Crystal record: VCo3Ni2 (C2/m)

VCo3Ni2 was built from VNi5 (C2/m) by replacing 60% of the Ni by Co in an ordered pattern.

How was it computed?
VASP relaxed the cell in r2SCAN, with PBE PAW potentials (V_sv, Co, Ni), a 500 eV cutoff, Gaussian smearing of 0.1 eV. A copy was also relaxed with the machine-learned potential SevenNet-0.

Computing times, on virtual CPUs of a shared Intel Xeon server
Method | k-points | One run
r2SCAN (VASP) | 13×13×9 | not given
r2SCAN (GPAW) | 13×13×9 | 33 min on 8 CPUs
MS1 (VASP) | 13×13×9 | not given
SevenNet-0 | n/a | under 1 s on 1 CPU
PBEsol+DMFT (w2dynamics) | 12×12×8 | not given
One run is the wall time to compute the 6-atom cell from scratch, at fixed geometry with those k-points, plus any analysis of its bands, orbitals and charges, which differs between methods. DMFT's k-points and times are for primitive cells, which can have fewer atoms, and one run covers its bands and all the iterations of its loop.

r2SCAN tends to overstate a metal's moments. Bulk VCo3Ni2 was computed with parallel spins. At its relaxed geometry under PBEsol, one antiparallel start ends about 30 meV per magnetic atom higher, and no other order was tried. That test may not hold for r2SCAN, which finds much larger moments.

What does the calculation predict?
Property | Method and value
Formation energy (eV/atom) | SevenNet-0 gives −0.123
Volume per atom (Å³) | SevenNet-0 gives 10.83
Bulk modulus (GPa) | SevenNet-0 gives 164

Dynamical mean-field theory (PBEsol+DMFT in w2dynamics; U = 7.3 eV and J = 0.88 eV on Co d; U = 8.5 eV and J = 0.93 eV on Ni d; U = 4.9 eV and J = 0.64 eV on V d) describes the paramagnet at 600 K. Such results depend on U and J. The paramagnet is a Fermi liquid. It has a mass enhancement of 1.9 and no large unscreened d moment.

What is known of its stability?
At 0 K, SevenNet-0 finds no imaginary vibration in a supercell of 48 atoms.

Where are the atoms?
data_VCo3Ni2
_symmetry_space_group_name_H-M 'C2/m'
_symmetry_Int_Tables_number 12
_cell_length_a 8.127
_cell_length_b 3.381
_cell_length_c 5.111
_cell_angle_alpha 90
_cell_angle_beta 110.05
_cell_angle_gamma 90
loop_
_atom_site_label
_atom_site_fract_x
_atom_site_fract_y
_atom_site_fract_z
V1 0 0 0
Co1 0 0 0.5
Co2 0.3353 0 0.1736
Ni1 0.3327 0 0.6647